Relaxed structures: TaNiSi

One point defect at a time was put into TaNiSi: Si vacancy; Ta vacancy. The perfect cell has 24 atoms. Its lattice was held, and the atoms relaxed.

A neutral Si vacancy in TaNiSi (F-43m), 24-atom cell, relaxed in PBEsol (VASP):
{"group": "F-43m", "cell": {"a": 11.222}, "sites": [["Ni", "16e", 0.1238, 0.1238, 0.6238], ["Ni", "16e", 0.1294, 0.1294, 0.1294], ["Si", "4b", 0, 0, 0.5], ["Si", "24g", 0.0007, 0.25, 0.75], ["Ta", "4c", 0.25, 0.25, 0.25], ["Ta", "4d", 0.25, 0.25, 0.75], ["Ta", "24f", 0, 0, 0.2396]]}

A neutral Ta vacancy in TaNiSi (F-43m), 24-atom cell, relaxed in PBEsol (VASP):
{"group": "F-43m", "cell": {"a": 11.222}, "sites": [["Ni", "16e", 0.1229, 0.1229, 0.6229], ["Ni", "16e", 0.1249, 0.1249, 0.1249], ["Si", "4a", 0, 0, 0], ["Si", "4b", 0, 0, 0.5], ["Si", "24g", 0.0076, 0.25, 0.75], ["Ta", "4c", 0.25, 0.25, 0.25], ["Ta", "24f", 0, 0, 0.2508]]}
